Crystal record: EuCdZnP2 (P3m1)

The starting structure is that of EuCd2Sb2 (P-3m1), with half of the Cd replaced by Zn and Sb replaced by P in one ordered arrangement.

How was it computed?
Structure relaxed by PBEsol in the program VASP. Also run on that structure: r2SCAN (VASP). Relaxed separately: the machine-learned potential MACE-MPA-0.

Computing times, on virtual CPUs of a shared server
Method | k-points | One run
PBEsol (VASP) | 11×11×6 | 4.1 min on 12 CPUs
r2SCAN (VASP) | 11×11×6 | 20 min on 6 CPUs
MACE-MPA-0 | n/a | under 1 s on 1 CPU
One run is the wall time to compute the 5-atom cell from scratch, at fixed geometry with those k-points, plus any analysis of its bands, orbitals and charges, which differs between methods.

The density of states is a broadened average over interpolated bands, and can be 20% or more from the value at the Fermi level itself. The orbitals' densities at the program's own Fermi level add up to more than the PBEsol density of states. Two such values in three are over 10% too low, and some by half. The formation energy's elemental references include orthorhombic P. PBEsol: Without U the 4f levels lie too near the Fermi level. r2SCAN: Without U the 4f levels lie too near the Fermi level. The spins were started parallel, and another order may lie lower.

What does the calculation predict?
Property | PBEsol | MACE-MPA-0 | r2SCAN
Formation energy (eV/atom) | −0.662 | −0.657 | n/a
Spin moment per atom (μB) | 1.40 | n/a | 1.40
Volume per atom (Å³) | 20.52 | 21.73 | n/a
Bulk modulus (GPa) | n/a | 62 | n/a
Density of states at E_F (states/eV per atom) | 0.32 | n/a | 0.19

It has no band gap in PBEsol, and the states at the Fermi level are mainly Eu f.

What is known of its stability?
At 0 K, MACE-MPA-0 finds no imaginary vibration in a supercell of 20 atoms.

Where are the atoms?
Trigonal, P3m1 (No. 156), with a = 4.158 Å, c = 6.851 Å
P 1b (1/3, 2/3, 0.754), 1a (0, 0, 0.254)
Zn 1b (1/3, 2/3, 0.356)
Cd 1a (0, 0, 0.634)
Eu 1c (2/3, 1/3, 0.002)